Relaxed structures: Ca3MnGa3Ge2

The outermost plane of Ca on both faces of a (10-10) film of Ca3MnGa3Ge2 was replaced by Mg, Sr or Y. The film has 18 atoms in its cell. They relaxed, at the in-plane lattice that an earlier step gave it.

A (10-10) film of Ca3MnGa3Ge2, about 12 Å thick (on the ordered crystal's own axes), spin-polarized, relaxed in PBEsol:
18
Lattice="4.2574 0 0 0 6.9577 0 0 0 24.1367" pbc="T T F"
Ca 0 2.052 6.55
Ge 2.129 0.026 7.011
Ga 2.129 4.409 7.805
Ga 2.129 1.765 9.035
Ca 0 6.418 9.026
Mn 0 3.446 9.076
Ga 2.129 4.282 10.508
Ge 2.129 6.935 11.092
Ca 0 1.977 11.609
Ca 0 5.456 12.528
Ge 2.129 3.456 13.045
Ga 2.129 0.803 13.629
Ca 0 2.939 15.111
Ga 2.129 5.243 15.102
Mn 0 6.925 15.06
Ga 2.129 0.931 16.331
Ge 2.129 3.505 17.126
Ca 0 5.531 17.586

A (10-10) film of Ca3MnGa3Ge2, about 12 Å thick (on the ordered crystal's own axes), spin-polarized, relaxed in r2SCAN:
18
Lattice="4.2574 0 0 0 6.9577 0 0 0 24.1367" pbc="T T F"
Ca 0 2.026 6.43
Ge 2.129 0.016 6.952
Ga 2.129 4.433 7.689
Ga 2.129 1.734 8.984
Mn 0 3.433 9.016
Ca 0 6.429 8.989
Ga 2.129 4.323 10.484
Ge 2.129 6.934 11.093
Ca 0 1.98 11.598
Ca 0 5.459 12.539
Ge 2.129 3.456 13.044
Ga 2.129 0.844 13.652
Ca 0 2.951 15.148
Mn 0 6.912 15.12
Ga 2.129 5.213 15.152
Ga 2.129 0.955 16.448
Ge 2.129 3.495 17.184
Ca 0 5.505 17.707

A (10-10) film of Ca3MnGa3Ge2, about 12 Å thick (on the ordered crystal's own axes), with Mg for the outermost Ca, spin-polarized, relaxed in PBEsol:
18
Lattice="4.2574 0 0 0 6.9577 0 0 0 24.0363" pbc="T T F"
Mg 0 1.913 6.743
Ge 2.129 0.217 6.956
Ga 2.129 4.366 7.724
Ca 0 6.423 8.945
Mn 0 3.452 8.97
Ga 2.129 1.771 9.071
Ga 2.129 4.258 10.444
Ge 2.129 6.933 11.042
Ca 0 1.976 11.571
Ca 0 5.455 12.465
Ge 2.129 3.454 12.994
Ga 2.129 0.78 13.592
Ga 2.129 5.25 14.966
Ca 0 2.944 15.091
Mn 0 6.931 15.067
Ga 2.129 0.887 16.313
Ge 2.129 3.696 17.08
Mg 0 5.392 17.293

A (10-10) film of Ca3MnGa3Ge2, about 12 Å thick (on the ordered crystal's own axes), with Mg for the outermost Ca, spin-polarized, relaxed in r2SCAN:
18
Lattice="4.2574 0 0 0 6.9577 0 0 0 24.0363" pbc="T T F"
Mg 0 1.76 6.634
Ge 2.129 0.146 6.902
Ga 2.129 4.481 7.643
Mn 0 3.447 8.859
Ga 2.129 1.755 9.001
Ca 0 6.452 8.955
Ga 2.129 4.31 10.414
Ge 2.129 6.95 11.053
Ca 0 2.009 11.541
Ca 0 5.487 12.496
Ge 2.129 3.471 12.983
Ga 2.129 0.831 13.622
Ga 2.129 5.234 15.035
Ca 0 2.974 15.082
Mn 0 6.926 15.177
Ga 2.129 1.002 16.393
Ge 2.129 3.625 17.135
Mg 0 5.239 17.402

A (10-10) film of Ca3MnGa3Ge2, about 12 Å thick (on the ordered crystal's own axes), with Sr for the outermost Ca, spin-polarized, relaxed in PBEsol:
18
Lattice="4.2574 0 0 0 6.9577 0 0 0 24.0363" pbc="T T F"
Sr 0 2.134 6.3
Ge 2.129 6.925 6.95
Ga 2.129 4.418 7.766
Ga 2.129 1.764 8.967
Mn 0 3.432 9.027
Ca 0 6.42 8.981
Ga 2.129 4.28 10.46
Ge 2.129 6.926 11.041
Ca 0 1.97 11.555
Ca 0 5.449 12.481
Ge 2.129 3.447 12.996
Ga 2.129 0.801 13.576
Mn 0 6.91 15.009
Ca 0 2.941 15.055
Ga 2.129 5.243 15.069
Ga 2.129 0.939 16.271
Ge 2.129 3.446 17.087
Sr 0 5.613 17.736

A (10-10) film of Ca3MnGa3Ge2, about 12 Å thick (on the ordered crystal's own axes), with Sr for the outermost Ca, spin-polarized, relaxed in r2SCAN:
18
Lattice="4.2574 0 0 0 6.9577 0 0 0 24.0363" pbc="T T F"
Sr 0 2.113 6.175
Ge 2.129 6.917 6.888
Ga 2.129 4.441 7.656
Ga 2.129 1.734 8.916
Ca 0 6.43 8.944
Mn 0 3.419 8.963
Ga 2.129 4.317 10.437
Ge 2.129 6.923 11.039
Ca 0 1.972 11.544
Ca 0 5.451 12.492
Ge 2.129 3.445 12.998
Ga 2.129 0.838 13.599
Ca 0 2.951 15.093
Ga 2.129 5.213 15.12
Mn 0 6.898 15.074
Ga 2.129 0.963 16.381
Ge 2.129 3.438 17.149
Sr 0 5.592 17.861

A (10-10) film of Ca3MnGa3Ge2, about 12 Å thick (on the ordered crystal's own axes), with Y for the outermost Ca, spin-polarized, relaxed in PBEsol:
18
Lattice="4.2574 0 0 0 6.9577 0 0 0 24.0363" pbc="T T F"
Y 0 2.044 6.739
Ge 2.129 0.12 6.962
Ga 2.129 4.31 7.714
Ga 2.129 1.772 9.037
Ca 0 6.368 8.957
Mn 0 3.468 9.089
Ga 2.129 4.306 10.46
Ge 2.129 6.944 11.037
Ca 0 1.978 11.574
Ca 0 5.457 12.462
Ge 2.129 3.465 12.999
Ga 2.129 0.828 13.577
Mn 0 6.947 14.948
Ga 2.129 5.251 14.999
Ca 0 2.89 15.079
Ga 2.129 0.831 16.322
Ge 2.129 3.599 17.074
Y 0 5.522 17.297

A (10-10) film of Ca3MnGa3Ge2, about 12 Å thick (on the ordered crystal's own axes), with Y for the outermost Ca, spin-polarized, relaxed in r2SCAN:
18
Lattice="4.2574 0 0 0 6.9577 0 0 0 24.0363" pbc="T T F"
Y 0 2.024 6.601
Ge 2.129 0.095 6.867
Ga 2.129 4.308 7.59
Ca 0 6.388 8.902
Ga 2.129 1.743 8.957
Mn 0 3.469 9.045
Ga 2.129 4.337 10.441
Ge 2.129 0.001 11.009
Ca 0 1.988 11.586
Ca 0 5.467 12.45
Ge 2.129 3.48 13.028
Ga 2.129 0.858 13.595
Mn 0 6.948 14.992
Ca 0 2.909 15.134
Ga 2.129 5.221 15.079
Ga 2.129 0.829 16.447
Ge 2.129 3.573 17.17
Y 0 5.503 17.435
